Relaxed structures: Ag2HgGeS2Te2

In Ag2HgGeS2Te2, every Hg atom was replaced by Mg, Zn or Cd. Each began in the structure of Ag2HgGeS2Te2, and the atoms and the lattice relaxed within its symmetry.

Ag2HgGeS2Te2 (Fmm2), relaxed in BEEF-vdW (VASP):
{"group": "Fmm2", "cell": {"a": 8.783, "b": 8.965, "c": 12.069}, "sites": [["Ag", "8b", 0.25, 0.25, 0.4992], ["Ge", "4a", 0, 0, 0.7029], ["Hg", "4a", 0, 0, 0.2427], ["S", "8d", 0.2174, 0, 0.6028], ["Te", "8c", 0, 0.2215, 0.8491]]}

Ag2HgGeS2Te2 (Fmm2), relaxed in r2SCAN+SOC (our DFT code):
{"group": "Fmm2", "cell": {"a": 8.391, "b": 8.762, "c": 12.003}, "sites": [["Ag", "8b", 0.25, 0.25, 0.0019], ["Ge", "4a", 0, 0, 0.7091], ["Hg", "4a", 0, 0, 0.2318], ["S", "8d", 0.2223, 0, 0.6037], ["Te", "8c", 0, 0.2281, 0.8477]]}

Ag2MgGeS2Te2 (Fmm2), relaxed in BEEF-vdW (VASP):
{"group": "Fmm2", "cell": {"a": 8.276, "b": 8.752, "c": 12.439}, "sites": [["Ag", "8b", 0.25, 0.25, 0.0019], ["Ge", "4a", 0, 0, 0.7228], ["Mg", "4a", 0, 0, 0.2063], ["S", "8d", 0.226, 0, 0.6121], ["Te", "8c", 0, 0.2435, 0.8453]]}

Ag2MgGeS2Te2 (Fmm2), relaxed in r2SCAN+SOC (our DFT code):
{"group": "Fmm2", "cell": {"a": 8.215, "b": 8.639, "c": 12.076}, "sites": [["Ag", "8b", 0.25, 0.25, 0.003], ["Ge", "4a", 0, 0, 0.7232], ["Mg", "4a", 0, 0, 0.204], ["S", "8d", 0.2239, 0, 0.6107], ["Te", "8c", 0, 0.2434, 0.8465]]}

Ag2ZnGeS2Te2 (Fmm2), relaxed in BEEF-vdW (VASP):
{"group": "Fmm2", "cell": {"a": 8.004, "b": 8.59, "c": 12.718}, "sites": [["Ag", "8b", 0.25, 0.25, 0.0014], ["Ge", "4a", 0, 0, 0.7203], ["S", "8d", 0.2375, 0, 0.613], ["Te", "8c", 0, 0.2494, 0.842], ["Zn", "4a", 0, 0, 0.2145]]}

Ag2ZnGeS2Te2 (Fmm2), relaxed in r2SCAN+SOC (our DFT code):
{"group": "Fmm2", "cell": {"a": 7.905, "b": 8.44, "c": 12.385}, "sites": [["Ag", "8b", 0.25, 0.25, 0.002], ["Ge", "4a", 0, 0, 0.7209], ["S", "8d", 0.2368, 0, 0.6125], ["Te", "8c", 0, 0.2497, 0.8422], ["Zn", "4a", 0, 0, 0.2134]]}

Ag2CdGeS2Te2 (Fmm2), relaxed in BEEF-vdW (VASP):
{"group": "Fmm2", "cell": {"a": 8.458, "b": 8.878, "c": 12.372}, "sites": [["Ag", "8b", 0.25, 0.25, 0.0013], ["Cd", "4a", 0, 0, 0.2179], ["Ge", "4a", 0, 0, 0.7167], ["S", "8d", 0.2205, 0, 0.6074], ["Te", "8c", 0, 0.2333, 0.8478]]}

Ag2CdGeS2Te2 (Fmm2), relaxed in r2SCAN+SOC (our DFT code):
{"group": "Fmm2", "cell": {"a": 8.292, "b": 8.724, "c": 12.1}, "sites": [["Ag", "8b", 0.25, 0.25, 0.0028], ["Cd", "4a", 0, 0, 0.2144], ["Ge", "4a", 0, 0, 0.7182], ["S", "8d", 0.2211, 0, 0.6067], ["Te", "8c", 0, 0.2353, 0.848]]}
